Crystal record: NbW2Ge2Si4 (Fmm2)

The starting structure is that of WSi2 (I4/mmm), with 1/3 of the W replaced by Nb and 1/3 of the Si replaced by Ge in one ordered arrangement.

Method
The geometry is from r2SCAN (our DFT code, 500 eV cutoff) under symmetry constraints. Values from PBEsol (our DFT code) and the machine-learned potential PET-OMat-S follow a separate relaxation.

Computing times, on virtual CPUs of a shared AMD EPYC server
Method | k-points | One run
r2SCAN (our DFT code) | 9×9×9 | 2.7 min on 1 CPU
r2SCAN (VASP) | 9×9×9 | not given
PBEsol (our DFT code) | 9×9×9 | 1.7 min on 1 CPU
MS-PBEl (VASP) | 9×9×9 | not given
r2SCAN+D3(BJ) (our DFT code) | 9×9×9 | 4.4 min on 2 CPUs
HSE06 (our DFT code) | 9×9×9 | 2 min on 12 CPUs
HSE12+SOC (our DFT code) | 9×9×9 | 11 min on 16 CPUs
PET-OMat-S | n/a | under 1 s on 1 CPU
PBEsol+DMFT (w2dynamics) | 8×8×8 | not given
One run is the wall time to compute the 9-atom cell from scratch, at fixed geometry with those k-points, plus any analysis of its bands, orbitals and charges, which differs between methods. DMFT's k-points and times are for primitive cells, which can have fewer atoms, and one run covers its bands and all the iterations of its loop.

The density of states is a broadened average over interpolated bands, and can be 20% or more from the value at the Fermi level itself. The k-mesh alone can make changes of about 3% in the density of states, so its trend here is hardly resolved.

Structure
The crystal is orthorhombic (Fmm2). Its primitive cell in extended XYZ format, in Å:
9
Lattice="4.0178 -2.3156 0 4.0178 2.3156 0 0 2.3156 6.9333" pbc="T T T"
Si 5.332 2.316 6.924
Si 2.704 2.316 6.924
Si 5.331 0 4.648
Si 2.704 0 4.648
Ge 1.338 0 2.304
Ge 6.698 0 2.304
Nb 4.018 2.316 4.639
W 4.018 0 6.915
W 4.018 0 2.292

Properties
Property | r2SCAN | PBEsol | PET-OMat-S
Formation energy (eV/atom) | −0.211 | −0.358 | −0.237
Volume per atom (Å³) | 14.33 | 14.21 | 14.61
Bulk modulus (GPa) | n/a | n/a | 183
Density of states at E_F (states/eV per atom) | 0.27 | 0.28 | n/a
Highest phonon at Γ (cm⁻¹) | n/a | 390 | 375

It has no band gap in r2SCAN, and the states at the Fermi level are mainly W d and Nb d. It has none in HSE06 or HSE12+SOC either. Dynamical mean-field theory (PBEsol+DMFT in w2dynamics; U = 3 eV and J = 0.48 eV on Nb d) describes the paramagnet at 600 K. Such results depend on U and J. The paramagnet is a Fermi liquid. It has a mass enhancement of 1.0 and no large unscreened d moment.

Stability
At 0 K, PBEsol finds no imaginary vibration at the zone centre.